Relaxed structures: Tl2HgBr4

Films of Tl2HgBr4 with (001) faces were cut to different thicknesses. Each has the bulk's composition, and bare surfaces. Indices refer to the conventional cell of the ordered crystal (C2/m). The in-plane lattice was held at the bulk's, and all atoms relaxed.

The (001) surface of Tl2HgBr4 (C2/m), 7.4 Å film, relaxed in HSE06 (VASP):
7
Lattice="4.6443 0 0 -2.3222 7.5215 0 0 0 17.8589" pbc="T T F"
Br 0 3.566 6.606
Tl 2.322 1.012 6.907
Br 2.322 6.615 8.147
Hg 0 4.438 8.929
Br 2.322 2.26 9.712
Tl 0 0.342 10.952
Br 0 5.31 11.253

The (001) surface of Tl2HgBr4 (C2/m), 7.4 Å film, relaxed in PBEsol (VASP):
7
Lattice="4.4153 0 0 -2.2076 7.0707 0 0 0 17.8589" pbc="T T F"
Br 0 3.342 6.531
Tl 2.208 0.956 6.813
Br 2.208 6.171 8.251
Hg 0 4.172 8.929
Br 2.208 2.172 9.608
Tl 0 0.316 11.046
Br 0 5.001 11.328

The (001) surface of Tl2HgBr4 (C2/m), 7.4 Å film, relaxed in r2SCAN (VASP):
7
Lattice="4.5605 0 0 -2.2802 7.1828 0 0 0 17.8589" pbc="T T F"
Br 0 3.424 6.542
Tl 2.28 0.947 6.806
Br 2.28 6.302 8.235
Hg 0 4.238 8.929
Br 2.28 2.174 9.623
Tl 0 0.346 11.053
Br 0 5.052 11.317

The (001) surface of Tl2HgBr4 (C2/m), 14.8 Å film, relaxed in HSE06 (VASP):
14
Lattice="4.6443 0 0 -2.3222 7.5215 0 0 0 25.2498" pbc="T T F"
Br 0 3.776 6.521
Tl 2.322 1.226 6.875
Br 2.322 6.826 8.119
Hg 0 4.701 8.827
Br 2.322 2.518 9.661
Tl 0 0.673 10.974
Br 0 5.535 11.175
Br 2.322 0.256 14.075
Tl 2.322 5.119 14.276
Br 0 3.274 15.589
Hg 2.322 1.091 16.423
Br 2.322 6.487 17.13
Tl 0 4.565 18.375
Br 2.322 2.015 18.729

The (001) surface of Tl2HgBr4 (C2/m), 14.8 Å film, relaxed in PBEsol (VASP):
14
Lattice="4.4153 0 0 -2.2076 7.0707 0 0 0 25.2498" pbc="T T F"
Br 0 3.455 6.493
Tl 2.208 1.085 6.831
Br 2.208 6.292 8.276
Hg 0 4.338 8.881
Br 2.208 2.338 9.612
Tl 0 0.568 11.14
Br 0 5.125 11.317
Br 2.208 0.319 13.933
Tl 2.208 4.876 14.11
Br 0 3.106 15.638
Hg 2.208 1.106 16.369
Br 2.208 6.223 16.973
Tl 0 4.36 18.419
Br 2.208 1.989 18.757

The (001) surface of Tl2HgBr4 (C2/m), 14.8 Å film, relaxed in r2SCAN (VASP):
14
Lattice="4.5605 0 0 -2.2802 7.1828 0 0 0 25.2498" pbc="T T F"
Br 0 3.542 6.472
Tl 2.28 1.071 6.791
Br 2.28 6.421 8.222
Hg 0 4.401 8.847
Br 2.28 2.341 9.595
Tl 0 0.595 11.101
Br 0 5.175 11.265
Br 2.28 0.356 13.984
Tl 2.28 4.935 14.149
Br 0 3.19 15.655
Hg 2.28 1.129 16.402
Br 2.28 6.292 17.028
Tl 0 4.46 18.458
Br 2.28 1.988 18.778

The (001) surface of Tl2HgBr4 (C2/m), 22.2 Å film, relaxed in HSE06 (VASP):
21
Lattice="4.6443 0 0 -2.3222 7.5215 0 0 0 32.6407" pbc="T T F"
Br 0 3.84 6.525
Tl 2.322 1.289 6.87
Br 2.322 6.886 8.118
Hg 0 4.769 8.831
Br 2.322 2.594 9.654
Tl 0 0.755 10.966
Br 0 5.605 11.18
Br 2.322 0.462 13.991
Tl 2.322 5.308 14.243
Br 0 3.476 15.571
Hg 2.322 1.354 16.32
Br 2.322 6.753 17.07
Tl 0 4.921 18.398
Br 2.322 2.246 18.65
Br 2.322 4.625 21.46
Tl 0 1.953 21.675
Br 2.322 0.114 22.987
Hg 2.322 5.46 23.809
Br 0 3.343 24.522
Tl 2.322 1.418 25.77
Br 2.322 6.389 26.116

The (001) surface of Tl2HgBr4 (C2/m), 22.2 Å film, relaxed in PBEsol (VASP):
21
Lattice="4.4153 0 0 -2.2076 7.0707 0 0 0 32.6407" pbc="T T F"
Br 0 3.553 6.478
Tl 2.208 1.182 6.812
Br 2.208 6.388 8.254
Hg 0 4.434 8.866
Br 2.208 2.436 9.593
Tl 0 0.663 11.113
Br 0 5.221 11.303
Br 2.208 0.433 13.899
Tl 2.208 4.997 14.123
Br 0 3.236 15.667
Hg 2.208 1.273 16.32
Br 2.208 6.38 16.974
Tl 0 4.619 18.518
Br 2.208 2.112 18.742
Br 2.208 4.395 21.338
Tl 0 1.883 21.528
Br 2.208 0.109 23.048
Hg 2.208 5.182 23.775
Br 0 3.228 24.387
Tl 2.208 1.363 25.829
Br 2.208 6.063 26.163

The (001) surface of Tl2HgBr4 (C2/m), 22.2 Å film, relaxed in r2SCAN (VASP):
21
Lattice="4.5605 0 0 -2.2802 7.1828 0 0 0 32.6407" pbc="T T F"
Br 0 3.625 6.441
Tl 2.28 1.154 6.761
Br 2.28 6.503 8.187
Hg 0 4.484 8.817
Br 2.28 2.428 9.564
Tl 0 0.684 11.063
Br 0 5.258 11.237
Br 2.28 0.471 13.913
Tl 2.28 5.049 14.126
Br 0 3.311 15.643
Hg 2.28 1.293 16.32
Br 2.28 6.458 16.998
Tl 0 4.72 18.515
Br 2.28 2.114 18.727
Br 2.28 4.51 21.404
Tl 0 1.902 21.577
Br 2.28 0.157 23.077
Hg 2.28 5.284 23.824
Br 0 3.266 24.454
Tl 2.28 1.431 25.879
Br 2.28 6.143 26.2
